Relaxed structures: In5GaAl2N2P6

A uniaxial stress strained In5GaAl2N2P6 along [001]. Positive strain is tensile. Indices refer to the conventional cell of the ordered crystal (Cm). On the hexagonal axes of the simpler crystal in which In and Ga aren't told apart, [001] is of the type <10-10>. The atoms and the rest of the lattice relaxed, so that the only stress is the imposed one.

In5GaAl2N2P6 (Cm), -2% uniaxial strain along [001], relaxed in r2SCAN (VASP):
{"group": "Cm", "cell": {"a": 25.685, "b": 3.927, "c": 6.629, "beta": 94.35}, "sites": [["Al", "2a", 0.0027, 0, 0.0005], ["Al", "2a", 0.0057, 0.5, 0.4995], ["Ga", "2a", 0.2366, 0.5, 0.245], ["In", "2a", 0.1333, 0.5, 0.8792], ["In", "2a", 0.1353, 0, 0.3777], ["In", "2a", 0.2391, 0, 0.7468], ["In", "2a", 0.3701, 0, 0.1252], ["In", "2a", 0.3733, 0.5, 0.6184], ["N", "2a", 0.1545, 0, 0.7194], ["N", "2a", 0.1604, 0.5, 0.2208], ["P", "2a", 0.0331, 0.5, 0.8471], ["P", "2a", 0.0352, 0, 0.343], ["P", "2a", 0.2712, 0, 0.1098], ["P", "2a", 0.2749, 0.5, 0.575], ["P", "2a", 0.4105, 0.5, 0.9727], ["P", "2a", 0.4142, 0, 0.47]]}

In5GaAl2N2P6 (Cm), -2% uniaxial strain along [001], relaxed in PBEsol (VASP):
{"group": "Cm", "cell": {"a": 25.64, "b": 3.915, "c": 6.606, "beta": 94.32}, "sites": [["Al", "2a", 0.4941, 0, 0.5008], ["Al", "2a", 0.4973, 0.5, 0.9998], ["Ga", "2a", 0.2638, 0, 0.7551], ["In", "2a", 0.127, 0, 0.3822], ["In", "2a", 0.1304, 0.5, 0.8751], ["In", "2a", 0.261, 0.5, 0.2528], ["In", "2a", 0.3644, 0.5, 0.6222], ["In", "2a", 0.3664, 0, 0.1209], ["N", "2a", 0.3398, 0, 0.7792], ["N", "2a", 0.3455, 0.5, 0.2804], ["P", "2a", 0.0858, 0.5, 0.5302], ["P", "2a", 0.0897, 0, 0.0273], ["P", "2a", 0.2251, 0, 0.425], ["P", "2a", 0.2288, 0.5, 0.8892], ["P", "2a", 0.4644, 0.5, 0.6572], ["P", "2a", 0.4665, 0, 0.1527]]}

In5GaAl2N2P6 (Cm), -1% uniaxial strain along [001], relaxed in r2SCAN (VASP):
{"group": "Cm", "cell": {"a": 25.657, "b": 3.912, "c": 6.696, "beta": 94.74}, "sites": [["Al", "2a", 0.4943, 0, 0.4999], ["Al", "2a", 0.4973, 0.5, 0.999], ["Ga", "2a", 0.2634, 0, 0.7546], ["In", "2a", 0.1267, 0, 0.3807], ["In", "2a", 0.1297, 0.5, 0.874], ["In", "2a", 0.2608, 0.5, 0.2526], ["In", "2a", 0.3646, 0.5, 0.6221], ["In", "2a", 0.3667, 0, 0.121], ["N", "2a", 0.3397, 0, 0.7794], ["N", "2a", 0.3455, 0.5, 0.2811], ["P", "2a", 0.0859, 0.5, 0.5303], ["P", "2a", 0.0896, 0, 0.028], ["P", "2a", 0.2253, 0, 0.4257], ["P", "2a", 0.2288, 0.5, 0.891], ["P", "2a", 0.465, 0.5, 0.6573], ["P", "2a", 0.467, 0, 0.1534]]}

In5GaAl2N2P6 (Cm), -1% uniaxial strain along [001], relaxed in PBEsol (VASP):
{"group": "Cm", "cell": {"a": 25.599, "b": 3.901, "c": 6.674, "beta": 94.71}, "sites": [["Al", "2a", 0.0027, 0, 0.001], ["Al", "2a", 0.0059, 0.5, 0.5001], ["Ga", "2a", 0.2364, 0.5, 0.2449], ["In", "2a", 0.1336, 0.5, 0.879], ["In", "2a", 0.1356, 0, 0.378], ["In", "2a", 0.2393, 0, 0.7475], ["In", "2a", 0.3699, 0, 0.126], ["In", "2a", 0.3731, 0.5, 0.619], ["N", "2a", 0.1545, 0, 0.7191], ["N", "2a", 0.1601, 0.5, 0.2206], ["P", "2a", 0.0333, 0.5, 0.8469], ["P", "2a", 0.0354, 0, 0.3427], ["P", "2a", 0.2711, 0, 0.1095], ["P", "2a", 0.2747, 0.5, 0.574], ["P", "2a", 0.4102, 0.5, 0.9721], ["P", "2a", 0.414, 0, 0.4696]]}

In5GaAl2N2P6 (Cm), +1% uniaxial strain along [001], relaxed in r2SCAN (VASP):
{"group": "Cm", "cell": {"a": 25.601, "b": 3.88, "c": 6.832, "beta": 95.45}, "sites": [["Al", "2a", 0.0029, 0, 0.0025], ["Al", "2a", 0.0058, 0.5, 0.5017], ["Ga", "2a", 0.2368, 0.5, 0.2458], ["In", "2a", 0.1335, 0.5, 0.8781], ["In", "2a", 0.1355, 0, 0.3776], ["In", "2a", 0.2395, 0, 0.7485], ["In", "2a", 0.3707, 0, 0.1283], ["In", "2a", 0.3735, 0.5, 0.6219], ["N", "2a", 0.1544, 0, 0.718], ["N", "2a", 0.1602, 0.5, 0.2204], ["P", "2a", 0.0328, 0.5, 0.846], ["P", "2a", 0.0348, 0, 0.3424], ["P", "2a", 0.2711, 0, 0.1069], ["P", "2a", 0.2745, 0.5, 0.5724], ["P", "2a", 0.4103, 0.5, 0.9706], ["P", "2a", 0.4138, 0, 0.4689]]}

In5GaAl2N2P6 (Cm), +1% uniaxial strain along [001], relaxed in PBEsol (VASP):
{"group": "Cm", "cell": {"a": 25.542, "b": 3.867, "c": 6.808, "beta": 95.44}, "sites": [["Al", "2a", 0.494, 0, 0.4979], ["Al", "2a", 0.4971, 0.5, 0.9972], ["Ga", "2a", 0.2635, 0, 0.755], ["In", "2a", 0.1268, 0, 0.3782], ["In", "2a", 0.1296, 0.5, 0.8714], ["In", "2a", 0.2605, 0.5, 0.2517], ["In", "2a", 0.3643, 0.5, 0.6221], ["In", "2a", 0.3663, 0, 0.1218], ["N", "2a", 0.34, 0, 0.7799], ["N", "2a", 0.3456, 0.5, 0.282], ["P", "2a", 0.0863, 0.5, 0.5311], ["P", "2a", 0.09, 0, 0.0293], ["P", "2a", 0.2255, 0, 0.4284], ["P", "2a", 0.2289, 0.5, 0.893], ["P", "2a", 0.4649, 0.5, 0.6574], ["P", "2a", 0.4669, 0, 0.1536]]}

In5GaAl2N2P6 (Cm), +2% uniaxial strain along [001], relaxed in r2SCAN (VASP):
{"group": "Cm", "cell": {"a": 25.565, "b": 3.868, "c": 6.899, "beta": 95.76}, "sites": [["Al", "2a", 0.003, 0, 0.0033], ["Al", "2a", 0.0058, 0.5, 0.5026], ["Ga", "2a", 0.2368, 0.5, 0.2455], ["In", "2a", 0.1335, 0.5, 0.8773], ["In", "2a", 0.1356, 0, 0.3773], ["In", "2a", 0.2397, 0, 0.7486], ["In", "2a", 0.3709, 0, 0.1295], ["In", "2a", 0.3735, 0.5, 0.6231], ["N", "2a", 0.1544, 0, 0.7177], ["N", "2a", 0.1602, 0.5, 0.2204], ["P", "2a", 0.0327, 0.5, 0.8458], ["P", "2a", 0.0346, 0, 0.3424], ["P", "2a", 0.2711, 0, 0.1058], ["P", "2a", 0.2743, 0.5, 0.5714], ["P", "2a", 0.4102, 0.5, 0.9704], ["P", "2a", 0.4137, 0, 0.4689]]}

In5GaAl2N2P6 (Cm), +2% uniaxial strain along [001], relaxed in PBEsol (VASP):
{"group": "Cm", "cell": {"a": 25.51, "b": 3.854, "c": 6.876, "beta": 95.76}, "sites": [["Al", "2a", 0.003, 0, 0.0036], ["Al", "2a", 0.0061, 0.5, 0.503], ["Ga", "2a", 0.2365, 0.5, 0.245], ["In", "2a", 0.1338, 0.5, 0.8775], ["In", "2a", 0.1358, 0, 0.3776], ["In", "2a", 0.2397, 0, 0.7486], ["In", "2a", 0.3706, 0, 0.1296], ["In", "2a", 0.3733, 0.5, 0.623], ["N", "2a", 0.1544, 0, 0.7176], ["N", "2a", 0.16, 0.5, 0.22], ["P", "2a", 0.033, 0.5, 0.8462], ["P", "2a", 0.035, 0, 0.3425], ["P", "2a", 0.2711, 0, 0.1059], ["P", "2a", 0.2743, 0.5, 0.5707], ["P", "2a", 0.4099, 0.5, 0.9703], ["P", "2a", 0.4136, 0, 0.4688]]}

In5GaAl2N2P6 (Cm), +2% uniaxial strain along [001], other dimensions held, relaxed in r2SCAN (VASP):
{"group": "Cm", "cell": {"a": 25.637, "b": 3.894, "c": 6.899, "beta": 95.21}, "sites": [["Al", "2a", 0.003, 0, 0.0029], ["Al", "2a", 0.0057, 0.5, 0.502], ["Ga", "2a", 0.2369, 0.5, 0.2454], ["In", "2a", 0.1335, 0.5, 0.8777], ["In", "2a", 0.1356, 0, 0.378], ["In", "2a", 0.2397, 0, 0.7482], ["In", "2a", 0.3709, 0, 0.1296], ["In", "2a", 0.3735, 0.5, 0.6232], ["N", "2a", 0.1546, 0, 0.7184], ["N", "2a", 0.1603, 0.5, 0.2211], ["P", "2a", 0.0326, 0.5, 0.8454], ["P", "2a", 0.0346, 0, 0.3421], ["P", "2a", 0.2711, 0, 0.1055], ["P", "2a", 0.2744, 0.5, 0.5712], ["P", "2a", 0.4101, 0.5, 0.9704], ["P", "2a", 0.4135, 0, 0.4689]]}

In5GaAl2N2P6 (Cm), +2% uniaxial strain along [001], other dimensions held, relaxed in PBEsol (VASP):
{"group": "Cm", "cell": {"a": 25.576, "b": 3.882, "c": 6.876, "beta": 95.19}, "sites": [["Al", "2a", 0.4941, 0, 0.4976], ["Al", "2a", 0.497, 0.5, 0.9968], ["Ga", "2a", 0.2634, 0, 0.7551], ["In", "2a", 0.1267, 0, 0.3771], ["In", "2a", 0.1294, 0.5, 0.8706], ["In", "2a", 0.2603, 0.5, 0.2518], ["In", "2a", 0.3642, 0.5, 0.6215], ["In", "2a", 0.3662, 0, 0.1218], ["N", "2a", 0.3399, 0, 0.7791], ["N", "2a", 0.3454, 0.5, 0.2815], ["P", "2a", 0.0866, 0.5, 0.5315], ["P", "2a", 0.0901, 0, 0.0298], ["P", "2a", 0.2256, 0, 0.4294], ["P", "2a", 0.2289, 0.5, 0.8944], ["P", "2a", 0.4651, 0.5, 0.6578], ["P", "2a", 0.467, 0, 0.1543]]}
